NaAlNBr (R3m)

This crystal was modelled from AgAlNCl (R3m; itself made from ZnO by substitution) by replacing Ag by Cu, then replacing Cl by Br, then replacing Cu by Na.

VASP relaxed the cell in PBE+D3(BJ), with PBE PAW potentials (N, Na_pv, Al, Br), a 520 eV cutoff, Gaussian smearing of 0.1 eV.

Computing times, on virtual CPUs of a shared server
Method | k-points | One run
PBE+D3(BJ) (VASP) | 13×13×13 | 2.7 min on 1 CPU
r2SCAN+rVV10 (VASP) | 13×13×13 | 20 min on 2 CPUs
One run is the wall time to compute the 4-atom cell from scratch, at fixed geometry with those k-points, plus any analysis of its bands, orbitals and charges, which differs between methods.

A machine-learned potential finds that this structure, once disturbed, distorts and gains at least 115 meV per atom. The formation energy's elemental references include the Br2 molecule.

Property | PBE+D3(BJ)
Formation energy (eV/atom) | −0.143
Volume per atom (Å³) | 22.72

It has no band gap in PBE+D3(BJ).

data_NaAlNBr
_symmetry_space_group_name_H-M 'R3m'
_symmetry_Int_Tables_number 160
_cell_length_a 3.865
_cell_length_b 3.865
_cell_length_c 21.066
_cell_angle_alpha 90
_cell_angle_beta 90
_cell_angle_gamma 120
loop_
_atom_site_label
_atom_site_fract_x
_atom_site_fract_y
_atom_site_fract_z
N1 0 0 0.6139
Al1 0 0 0.5334
Br1 0 0 0.1257
Na1 0 0 0.9771

Na has 1 Br at 3.13 and 3 N at 2.32 Å; Al has 3 Br at 2.73 and 1 N at 1.70 Å.